Computed properties of CsBeAs (P4/nmm)

CsBeAs was derived from CsZnAs (C2/m) by replacing Zn by Be, then relaxing it anew from a structure of space group P4/nmm.

Method
Our DFT code relaxed the cell in r2SCAN, with our DFT code's soft PAW datasets, plane waves to 500 eV, Gaussian smearing of 0.02 eV. That geometry also served for G0W0@PBE (VASP). A copy was also relaxed with PBEsol (our DFT code).

Computing times, on virtual CPUs of a shared AMD EPYC server
Method | k-points | One run
r2SCAN (our DFT code) | 7×7×4 | 30 s on 1 CPU
PBEsol (our DFT code) | 7×7×4 | 18 s on 1 CPU
r2SCAN+rVV10 (our DFT code) | 7×7×4 | 16 s on 1 CPU
HSE06 (our DFT code) | 4×4×3 | 39 s on 1 CPU
DD-RSH-CAM+SOC (our DFT code) | 4×4×2 | 2.2 min on 2 CPUs
G0W0@PBE (VASP) | 5×5×3 | not given
evGW0@r2SCAN (VASP) | 4×4×2 | not given
One run is the wall time to compute the 6-atom cell from scratch, at fixed geometry with those k-points, plus any analysis of its bands, orbitals and charges, which differs between methods. One run of DD-RSH-CAM+SOC (our DFT code) leaves out the run for its permittivity. Semilocal runs correct the energies, forces and stresses of HSE06 (our DFT code) for a coarse k-mesh, and a single run's time leaves them out.

The cell's proportions changed by 24% as it relaxed. The G0W0@PBE gap is rough, as its basis and k-mesh aren't fully converged.

Structure
The crystal is tetragonal (P4/nmm). Its primitive cell in POSCAR format:
CsBeAs
1.0
4.0711 0 0
0 4.0711 0
0 0 9.4181
Be As Cs
2 2 2
Direct
0 0 0
0.5 0.5 0
0.5 0 0.8675
0 0.5 0.1325
0.5 0 0.33
0 0.5 0.67

Properties
Band gap (eV): r2SCAN gives 1.00, G0W0@PBE gives 1.33, PBEsol gives 0.69
Formation energy (eV/atom): r2SCAN gives −0.417, PBEsol gives −0.332
Volume per atom (Å³): r2SCAN gives 26.02, PBEsol gives 25.38
Bulk modulus (GPa): PBEsol gives 11
Harmonic-mean electron mass (m_e): r2SCAN gives 0.437, PBEsol gives 0.170
Harmonic-mean hole mass (m_e): r2SCAN gives 0.29, PBEsol gives 0.21

In r2SCAN the gap is direct; the valence edge is mainly As p; the conduction edge is mainly Cs d and Be s. In VASP, PBEsol gives a harmonic-mean electron mass of 0.263 m_e (while in our DFT code it gives 0.170 m_e). The self-consistent evGW0@r2SCAN in the program VASP gives a band gap of 1.39 eV. The machine-learned potential PET-MAD-S 1.6 has no result, as it relaxes the crystal to another structure.

Stability
At 0 K, r2SCAN finds no imaginary vibration at the zone centre. In r2SCAN another structure, of space group C2/m, lies 165 meV/atom lower.